Relaxed structures: ScNbO4

The amount of V in ScNbO4 was varied, by putting it in place of one Nb atom in cells of 48 and 24 atoms. In each cell the atoms and the lattice relaxed.

ScNbO4 (P2/c), relaxed in r2SCAN+SOC:
{"group": "P2/c", "cell": {"a": 4.822, "b": 5.688, "c": 5.092, "beta": 91.07}, "sites": [["Nb", "2f", 0.5, 0.3161, 0.25], ["O", "4g", 0.2361, 0.1143, 0.0927], ["O", "4g", 0.2814, 0.3939, 0.5622], ["Sc", "2e", 0, 0.1824, 0.75]]}

V substituting for Nb in ScNbO4 (P2/c), 12.5% V, relaxed in HSE06:
{"group": "C2", "cell": {"a": 13.772, "b": 11.332, "c": 9.589, "beta": 132.77}, "sites": [["Nb", "2a", 0, 0.2163, 0], ["Nb", "2b", 0, 0.2153, 0.5], ["Nb", "2b", 0, 0.7168, 0.5], ["Nb", "4c", 0.2442, 0.5343, 0.2395], ["Nb", "4c", 0.2498, 0.0344, 0.2498], ["O", "4c", 0.072, 0.8103, 0.9519], ["O", "4c", 0.0762, 0.8176, 0.442], ["O", "4c", 0.0788, 0.3173, 0.4475], ["O", "4c", 0.0797, 0.3162, 0.9471], ["O", "4c", 0.0921, 0.5711, 0.9811], ["O", "4c", 0.0931, 0.0706, 0.9849], ["O", "4c", 0.0939, 0.5733, 0.4845], ["O", "4c", 0.0978, 0.0742, 0.489], ["O", "4c", 0.1484, 0.6799, 0.25], ["O", "4c", 0.1555, 0.1776, 0.7665], ["O", "4c", 0.1558, 0.1783, 0.2657], ["O", "4c", 0.1567, 0.6789, 0.7653], ["O", "4c", 0.1708, 0.9332, 0.8059], ["O", "4c", 0.1729, 0.432, 0.3036], ["O", "4c", 0.173, 0.432, 0.8043], ["O", "4c", 0.1733, 0.9336, 0.3064], ["Sc", "4c", 0.0017, 0.4652, 0.2516], ["Sc", "4c", 0.0041, 0.9701, 0.2569], ["Sc", "4c", 0.2473, 0.7819, 0.4934], ["Sc", "4c", 0.2485, 0.7843, 0.0001], ["V", "2a", 0, 0.719, 0]]}

V substituting for Nb in ScNbO4 (P2/c), 12.5% V, relaxed in PBEsol:
{"group": "C2", "cell": {"a": 13.764, "b": 11.296, "c": 9.592, "beta": 132.86}, "sites": [["Nb", "2a", 0, 0.2172, 0], ["Nb", "2b", 0, 0.216, 0.5], ["Nb", "2b", 0, 0.7174, 0.5], ["Nb", "4c", 0.2446, 0.5335, 0.2403], ["Nb", "4c", 0.2499, 0.0337, 0.2498], ["O", "4c", 0.0727, 0.8122, 0.951], ["O", "4c", 0.0773, 0.8189, 0.4429], ["O", "4c", 0.0794, 0.3186, 0.4476], ["O", "4c", 0.0808, 0.3177, 0.9478], ["O", "4c", 0.0912, 0.5724, 0.9802], ["O", "4c", 0.0928, 0.0709, 0.9842], ["O", "4c", 0.0937, 0.5737, 0.4834], ["O", "4c", 0.098, 0.0744, 0.4882], ["O", "4c", 0.1491, 0.6799, 0.2512], ["O", "4c", 0.1556, 0.177, 0.7672], ["O", "4c", 0.1559, 0.1778, 0.2664], ["O", "4c", 0.1568, 0.6785, 0.7661], ["O", "4c", 0.1701, 0.9321, 0.8057], ["O", "4c", 0.172, 0.4308, 0.8038], ["O", "4c", 0.172, 0.4304, 0.3032], ["O", "4c", 0.1728, 0.932, 0.3063], ["Sc", "4c", 0.0015, 0.4657, 0.2512], ["Sc", "4c", 0.004, 0.9698, 0.256], ["Sc", "4c", 0.2477, 0.7811, 0.4939], ["Sc", "4c", 0.2478, 0.7838, 0], ["V", "2a", 0, 0.7189, 0]]}

V substituting for Nb in ScNbO4 (P2/c), 12.5% V, relaxed in r2SCAN:
{"group": "C2", "cell": {"a": 13.817, "b": 11.343, "c": 9.619, "beta": 132.85}, "sites": [["Nb", "2a", 0, 0.2175, 0], ["Nb", "2b", 0, 0.2162, 0.5], ["Nb", "2b", 0, 0.7177, 0.5], ["Nb", "4c", 0.2446, 0.5333, 0.2401], ["Nb", "4c", 0.2498, 0.0335, 0.2498], ["O", "4c", 0.0727, 0.8119, 0.9517], ["O", "4c", 0.0773, 0.8187, 0.4433], ["O", "4c", 0.0794, 0.3183, 0.448], ["O", "4c", 0.0807, 0.3174, 0.948], ["O", "4c", 0.092, 0.5721, 0.9807], ["O", "4c", 0.0932, 0.0709, 0.9845], ["O", "4c", 0.0941, 0.5737, 0.4838], ["O", "4c", 0.0982, 0.0744, 0.4885], ["O", "4c", 0.1484, 0.68, 0.2505], ["O", "4c", 0.1553, 0.1771, 0.7668], ["O", "4c", 0.1556, 0.178, 0.266], ["O", "4c", 0.1564, 0.6785, 0.7657], ["O", "4c", 0.1701, 0.9322, 0.8052], ["O", "4c", 0.1719, 0.4309, 0.3027], ["O", "4c", 0.1722, 0.431, 0.8035], ["O", "4c", 0.1728, 0.9325, 0.306], ["Sc", "4c", 0.0015, 0.4658, 0.2513], ["Sc", "4c", 0.0039, 0.9699, 0.256], ["Sc", "4c", 0.2476, 0.7812, 0.4938], ["Sc", "4c", 0.248, 0.7836, 0], ["V", "2a", 0, 0.7193, 0]]}

V substituting for Nb in ScNbO4 (P2/c), 25% V, relaxed in HSE06:
24
Lattice="-4.6706 0 -5.0041 4.8847 0 -5.0594 -4.7776 -5.6452 0.0277" pbc="T T T"
Sc 0.187 -1.06 -8.806
Nb -2.208 -3.841 -8.727
O -5.739 -4.988 -8.018
O -1.234 -2.193 -7.774
O -3.283 -3.412 -7.188
O 1.261 -0.647 -7.068
Sc -4.663 -4.583 -6.289
V -2.255 -1.761 -6.276
O -1.119 -0.726 -5.54
O 3.784 -0.647 -5.539
O -1.227 -3.412 -5.364
O -6 -3.401 -5.269
O -3.276 -2.193 -4.778
O 1.434 -2.233 -4.73
O -8.327 -4.988 -4.479
O -3.582 -5.013 -4.548
Nb -2.302 -3.841 -3.824
Sc 0.08 -1.045 -3.774
O -5.812 -5.013 -2.944
O -1.273 -2.233 -2.818
O -3.395 -3.401 -2.224
O 1.279 -0.726 -2.008
Sc -4.732 -4.583 -1.203
Nb -2.362 -1.798 -1.244

V substituting for Nb in ScNbO4 (P2/c), 25% V, relaxed in PBEsol:
24
Lattice="-4.672 0 -4.9945 4.8872 0 -5.0507 -4.7796 -5.6253 0.0281" pbc="T T T"
Sc 0.188 -1.07 -8.789
Nb -2.208 -3.836 -8.71
O -5.735 -4.988 -7.999
O -1.231 -2.184 -7.765
O -3.288 -3.391 -7.166
O 1.259 -0.629 -7.064
Sc -4.67 -4.568 -6.277
V -2.255 -1.753 -6.264
O -1.105 -0.702 -5.519
O 3.79 -0.629 -5.521
O -1.223 -3.391 -5.362
O -5.992 -3.384 -5.253
O -3.28 -2.184 -4.764
O 1.427 -2.235 -4.723
O -8.335 -4.988 -4.473
O -3.588 -5.01 -4.55
Nb -2.302 -3.836 -3.818
Sc 0.081 -1.045 -3.767
O -5.81 -5.01 -2.928
O -1.266 -2.235 -2.811
O -3.406 -3.384 -2.224
O 1.266 -0.702 -2.015
Sc -4.728 -4.568 -1.201
Nb -2.363 -1.785 -1.242

V substituting for Nb in ScNbO4 (P2/c), 25% V, relaxed in r2SCAN:
24
Lattice="-4.6875 0 -5.0167 4.8983 0 -5.0683 -4.7929 -5.6495 0.0258" pbc="T T T"
Sc 0.184 -1.073 -8.824
Nb -2.22 -3.855 -8.746
O -5.759 -5.005 -8.032
O -1.238 -2.193 -7.79
O -3.302 -3.408 -7.203
O 1.263 -0.635 -7.092
Sc -4.686 -4.586 -6.303
V -2.265 -1.757 -6.29
O -1.117 -0.709 -5.543
O 3.793 -0.635 -5.54
O -1.227 -3.408 -5.378
O -6.012 -3.399 -5.275
O -3.291 -2.193 -4.79
O 1.429 -2.242 -4.744
O -3.595 -5.028 -4.568
O -8.357 -5.005 -4.497
Nb -2.309 -3.855 -3.834
Sc 0.079 -1.052 -3.782
O -5.832 -5.028 -2.944
O -1.271 -2.242 -2.82
O -3.415 -3.399 -2.237
O 1.275 -0.709 -2.02
Sc -4.742 -4.586 -1.21
Nb -2.37 -1.789 -1.248

V substituting for Nb in ScNbO4 (P2/c), 25% V, relaxed in r2SCAN+SOC:
24
Lattice="-4.6875 0 -5.0166 4.898 0 -5.068 -4.7928 -5.6495 0.0257" pbc="T T T"
Sc 0.184 -1.073 -8.824
Nb -2.22 -3.855 -8.746
O -5.759 -5.005 -8.032
O -1.238 -2.194 -7.79
O -3.302 -3.409 -7.202
O 1.263 -0.635 -7.092
Sc -4.686 -4.586 -6.303
V -2.265 -1.757 -6.29
O -1.117 -0.709 -5.543
O 3.793 -0.635 -5.54
O -1.227 -3.409 -5.378
O -6.012 -3.399 -5.275
O -3.291 -2.194 -4.79
O 1.429 -2.242 -4.744
O -3.595 -5.028 -4.568
O -8.356 -5.005 -4.497
Nb -2.309 -3.855 -3.834
Sc 0.079 -1.052 -3.782
O -5.832 -5.028 -2.944
O -1.271 -2.242 -2.82
O -3.415 -3.399 -2.237
O 1.275 -0.709 -2.02
Sc -4.742 -4.586 -1.21
Nb -2.37 -1.789 -1.248
